Relaxed structures: HfZr3O8

In HfZr3O8, every O atom was replaced by S or Se. Each began in the structure of HfZr3O8, and the atoms and the lattice relaxed within its symmetry.

HfZr3S8 (P1), relaxed in PBE (VASP):
12
Lattice="1.051 0.0077 -6.0796 -0.0083 -6.3815 -0.0008 -6.4134 0.0012 0.0133" pbc="T T T"
S -0.146 -5.432 -5.61
S -3.337 -4.112 -5.606
Zr -4.368 -5.986 -4.31
Hf -1.163 -3.571 -4.325
S 0.527 -1.7 -3.49
S -2.666 -1.504 -3.477
S -2.686 -4.873 -2.602
S -5.916 -4.674 -2.592
Zr -4.219 -2.803 -1.749
Zr -1.009 -0.394 -1.745
S -5.222 -0.924 -0.453
S -2.021 -2.263 -0.442

HfZr3Se8 (P1), relaxed in PBE (VASP):
12
Lattice="1.0718 0.0087 -6.3795 -0.0096 -6.6977 -0.0005 -6.7354 0.0005 -0.02" pbc="T T T"
Se -0.202 -5.728 -5.877
Se -3.552 -4.293 -5.892
Zr -4.619 -6.272 -4.54
Hf -1.252 -3.758 -4.542
Se 0.556 -1.797 -3.683
Se -2.8 -1.563 -3.685
Se -2.853 -5.128 -2.728
Se -6.247 -4.891 -2.732
Zr -4.433 -2.931 -1.867
Zr -1.06 -0.423 -1.847
Se -2.107 -2.4 -0.491
Se -5.469 -0.947 -0.517
